Relaxed structures: Ga6AlBN4As4

Biaxial strain was applied to Ga6AlBN4As4 in the (001) plane. Positive strain is tensile. Indices refer to the conventional cell of the ordered crystal (P1). The atoms and the rest of the lattice relaxed, so that the only stress is the imposed one.

Ga6AlBN4As4 (P1), relaxed in PBEsol (VASP):
16
Lattice="3.0945 -6.0245 -0.0057 6.6812 0.0015 0.0033 1.8521 3.05 6.1499" pbc="T T T"
Ga 5.685 -1.187 0.903
As 7.693 -2.427 1.079
N 2.776 0.108 1.174
Ga 4.082 -4.846 1.262
B 2.517 -1.241 1.893
As 4.159 -2.579 2.048
Ga 7.325 -4.647 2.145
N 5.975 0.441 2.084
As 8.589 -1.057 3.864
Ga 6.644 0.3 3.985
N 3.728 1.837 4.078
Ga 4.97 -3.275 4.167
Al 3.496 0.231 4.999
N 6.923 1.954 5.112
Ga 8.233 -3.138 5.16
As 5.34 -1.246 5.23

Ga6AlBN4As4 (P1), relaxed in vdW-DF2 (VASP) (doubtful: this method may have relaxed the cell to another structure than the given one):
16
Lattice="3.239 -6.2511 -0.1173 6.9467 -0.0221 -0.1439 1.7797 3.1962 6.5761" pbc="T T T"
Ga 5.894 -1.278 0.803
As 8.018 -2.5 0.957
Ga 4.168 -4.953 1.294
N 2.719 0.215 1.543
Ga 7.537 -4.869 2.107
As 4.258 -2.576 2.084
B 2.543 -1.15 2.083
N 6.139 0.43 2.099
As 8.88 -1.094 3.99
Ga 6.816 0.186 4.091
Ga 5.125 -3.328 4.304
N 3.792 1.839 4.315
Ga 8.622 -3.357 4.892
N 7.151 1.946 5.193
Al 3.536 0.275 5.363
As 5.433 -1.265 5.531

Ga6AlBN4As4 (P1), -1.5% biaxial strain in the (001) plane, relaxed in r2SCAN (VASP):
16
Lattice="3.061 -5.931 -0.0147 6.6136 0.0038 -0.007 1.8252 3.0091 6.2211" pbc="T T T"
Ga 5.621 -1.168 0.897
As 7.615 -2.398 1.05
N 2.75 0.121 1.193
Ga 4.039 -4.761 1.266
B 2.492 -1.233 1.91
As 4.135 -2.538 2.088
N 5.913 0.439 2.105
Ga 7.234 -4.566 2.159
As 8.492 -1.038 3.874
Ga 6.558 0.292 4.011
N 3.687 1.808 4.124
Ga 4.915 -3.206 4.216
Al 3.437 0.225 5.051
Ga 8.147 -3.075 5.19
N 6.85 1.927 5.167
As 5.278 -1.21 5.305

Ga6AlBN4As4 (P1), -1.5% biaxial strain in the (001) plane, relaxed in PBEsol (VASP):
16
Lattice="3.0481 -5.9341 -0.0021 6.581 0.0014 0.0002 1.8218 2.9997 6.2139" pbc="T T T"
Ga 5.593 -1.162 0.896
As 7.582 -2.405 1.056
N 2.742 0.112 1.188
Ga 4.027 -4.776 1.301
B 2.484 -1.236 1.899
As 4.118 -2.541 2.102
N 5.88 0.432 2.116
Ga 7.197 -4.574 2.171
As 8.453 -1.054 3.864
Ga 6.526 0.297 4.018
N 3.672 1.807 4.111
Ga 4.893 -3.223 4.23
Al 3.438 0.212 5.037
Ga 8.097 -3.08 5.209
N 6.811 1.923 5.171
As 5.281 -1.232 5.328

Ga6AlBN4As4 (P1), -1.5% biaxial strain in the (001) plane, relaxed in vdW-DF2 (VASP) (doubtful: this method may have relaxed the cell to another structure than the given one):
16
Lattice="3.19 -6.1574 -0.1101 6.8421 -0.0217 -0.1423 1.7498 3.1443 6.6383" pbc="T T T"
Ga 5.796 -1.248 0.8
As 7.898 -2.473 0.954
Ga 4.107 -4.876 1.327
N 2.682 0.213 1.56
Ga 7.416 -4.784 2.137
As 4.213 -2.535 2.134
B 2.511 -1.156 2.093
N 6.042 0.427 2.13
As 8.744 -1.085 4.002
Ga 6.697 0.181 4.124
Ga 5.05 -3.278 4.365
N 3.721 1.809 4.356
Ga 8.479 -3.3 4.949
N 7.04 1.913 5.25
Al 3.474 0.256 5.413
As 5.367 -1.252 5.618

Ga6AlBN4As4 (P1), +1.5% biaxial strain in the (001) plane, relaxed in r2SCAN (VASP):
16
Lattice="3.1543 -6.1116 -0.0161 6.8151 0.004 0.0019 1.8889 3.1049 6.1063" pbc="T T T"
Ga 5.808 -1.22 0.915
As 7.843 -2.451 1.084
Ga 4.144 -4.898 1.208
N 2.817 0.107 1.158
B 2.557 -1.246 1.89
As 4.23 -2.614 2.001
Ga 7.495 -4.707 2.124
N 6.105 0.453 2.057
As 8.765 -1.055 3.87
Ga 6.798 0.298 3.962
Ga 5.062 -3.307 4.117
N 3.803 1.862 4.063
Al 3.558 0.251 4.969
Ga 8.412 -3.189 5.118
As 5.413 -1.239 5.137
N 7.073 1.987 5.069

Ga6AlBN4As4 (P1), +1.5% biaxial strain in the (001) plane, relaxed in PBEsol (VASP):
16
Lattice="3.141 -6.1149 -0.0028 6.7815 0.0015 -0.0005 1.8764 3.091 6.0789" pbc="T T T"
Ga 5.779 -1.214 0.903
As 7.803 -2.458 1.093
Ga 4.137 -4.92 1.235
N 2.805 0.098 1.155
B 2.548 -1.25 1.882
As 4.201 -2.61 1.995
N 6.069 0.447 2.047
Ga 7.451 -4.723 2.121
As 8.72 -1.073 3.854
Ga 6.76 0.297 3.944
N 3.778 1.859 4.035
Ga 5.041 -3.334 4.11
Al 3.548 0.243 4.95
N 7.032 1.978 5.04
Ga 8.361 -3.204 5.108
As 5.398 -1.259 5.133

Ga6AlBN4As4 (P1), +1.5% biaxial strain in the (001) plane, relaxed in vdW-DF2 (VASP) (doubtful: the cells may differ in a second way, such as a distortion that only some of them made, so their differences needn't come from the stated change):
16
Lattice="3.2853 -6.3442 -0.021 7.0481 -0.0214 -0.0193 1.9231 3.2043 6.363" pbc="T T T"
Ga 6.016 -1.314 0.939
As 8.136 -2.567 1.09
Ga 4.276 -5.068 1.255
N 2.866 0.075 1.26
B 2.618 -1.246 1.962
As 4.354 -2.697 2.081
N 6.315 0.431 2.134
Ga 7.779 -4.909 2.215
As 9.077 -1.123 3.998
Ga 7.032 0.243 4.111
N 3.914 1.876 4.239
Ga 5.227 -3.421 4.277
Al 3.656 0.255 5.179
Ga 8.732 -3.363 5.253
N 7.319 2.006 5.252
As 5.567 -1.283 5.356

Ga6AlBN4As4 (P1), +3% biaxial strain in the (001) plane, relaxed in r2SCAN (VASP):
16
Lattice="3.2009 -6.2019 -0.0154 6.9157 0.004 0.0098 1.9233 3.1523 6.0598" pbc="T T T"
Ga 5.896 -1.248 0.927
As 7.956 -2.478 1.1
N 2.848 0.092 1.139
Ga 4.198 -4.971 1.186
B 2.585 -1.251 1.879
As 4.277 -2.654 1.968
N 6.204 0.458 2.043
Ga 7.639 -4.765 2.122
As 8.904 -1.063 3.872
Ga 6.919 0.301 3.947
N 3.868 1.886 4.041
Ga 5.129 -3.353 4.082
Al 3.621 0.262 4.933
N 7.187 2.016 5.034
Ga 8.543 -3.245 5.092
As 5.488 -1.251 5.071

Ga6AlBN4As4 (P1), +3% biaxial strain in the (001) plane, relaxed in PBEsol (VASP):
16
Lattice="3.1874 -6.2052 0.0156 6.8817 0.0015 -0.0087 1.8967 3.1143 5.9932" pbc="T T T"
Ga 5.872 -1.239 0.9
As 7.907 -2.499 1.103
N 2.833 0.078 1.133
Ga 4.191 -5.008 1.228
As 4.247 -2.641 1.946
B 2.578 -1.27 1.863
N 6.165 0.453 2.003
Ga 7.575 -4.802 2.108
As 8.842 -1.111 3.83
Ga 6.877 0.285 3.893
N 3.826 1.87 3.987
Ga 5.106 -3.406 4.062
Al 3.59 0.24 4.884
As 5.457 -1.272 5.038
N 7.144 1.993 4.955
Ga 8.482 -3.285 5.062

Ga6AlBN4As4 (P1), +3% biaxial strain in the (001) plane, relaxed in vdW-DF2 (VASP) (doubtful: this method may have relaxed the cell to another structure than the given one):
16
Lattice="3.332 -6.438 0.0239 7.1501 -0.0219 0.0986 2.0582 3.2604 6.3536" pbc="T T T"
Ga 6.078 -1.329 1.093
N 2.831 -0.015 1.125
As 8.233 -2.598 1.184
Ga 4.407 -5.171 1.258
B 2.569 -1.246 1.886
As 4.414 -2.808 2.131
N 6.503 0.445 2.263
Ga 8.171 -4.809 2.439
As 9.292 -1.134 4.092
Ga 5.301 -3.449 4.333
Ga 7.242 0.253 4.254
N 4.116 1.91 4.3
Al 3.8 0.252 5.141
As 5.709 -1.301 5.391
N 7.499 2.048 5.402
Ga 8.917 -3.413 5.454

Ga6AlBN4As4 (P1), +3% biaxial strain in the (001) plane, other dimensions held, relaxed in r2SCAN (VASP):
16
Lattice="3.2009 -6.202 -0.0158 6.9158 0.0041 -0.0031 1.9124 3.1477 6.1604" pbc="T T T"
Ga 5.895 -1.252 0.93
As 7.962 -2.484 1.085
Ga 4.189 -4.967 1.21
N 2.843 0.094 1.165
B 2.582 -1.25 1.9
As 4.284 -2.653 2.015
N 6.201 0.454 2.075
Ga 7.629 -4.769 2.159
As 8.898 -1.07 3.899
Ga 6.908 0.293 3.997
N 3.861 1.881 4.102
Ga 5.116 -3.345 4.157
Al 3.605 0.258 5.007
N 7.179 2.008 5.112
Ga 8.537 -3.251 5.158
As 5.485 -1.25 5.173

Ga6AlBN4As4 (P1), +3% biaxial strain in the (001) plane, other dimensions held, relaxed in PBEsol (VASP):
16
Lattice="3.1874 -6.2053 -0.0063 6.8817 0.0015 0.003 1.9072 3.1415 6.15" pbc="T T T"
Ga 5.869 -1.239 0.924
As 7.925 -2.487 1.107
Ga 4.184 -4.99 1.238
N 2.832 0.091 1.171
B 2.579 -1.252 1.898
As 4.256 -2.643 2.013
N 6.167 0.453 2.076
Ga 7.582 -4.787 2.162
As 8.856 -1.086 3.898
Ga 6.873 0.295 3.993
N 3.837 1.885 4.088
Ga 5.107 -3.371 4.157
Al 3.593 0.258 5.004
N 7.149 2.003 5.101
Ga 8.497 -3.263 5.161
As 5.469 -1.262 5.183

Ga6AlBN4As4 (P1), +3% biaxial strain in the (001) plane, other dimensions held, relaxed in vdW-DF2 (VASP) (doubtful: this method may have relaxed the cell to another structure than the given one):
16
Lattice="3.3358 -6.4387 -0.1208 7.1548 -0.0226 -0.1485 1.8369 3.2905 6.5763" pbc="T T T"
Ga 6.095 -1.333 0.852
As 8.274 -2.55 0.965
Ga 4.279 -5.102 1.282
N 2.775 0.239 1.583
As 4.354 -2.653 2.045
Ga 7.771 -5.041 2.121
B 2.585 -1.107 2.112
N 6.335 0.428 2.095
As 9.154 -1.123 4.025
Ga 7.042 0.176 4.101
Ga 5.222 -3.422 4.284
N 3.961 1.867 4.304
Ga 8.921 -3.497 4.812
N 7.366 1.986 5.153
Al 3.663 0.303 5.358
As 5.577 -1.307 5.499
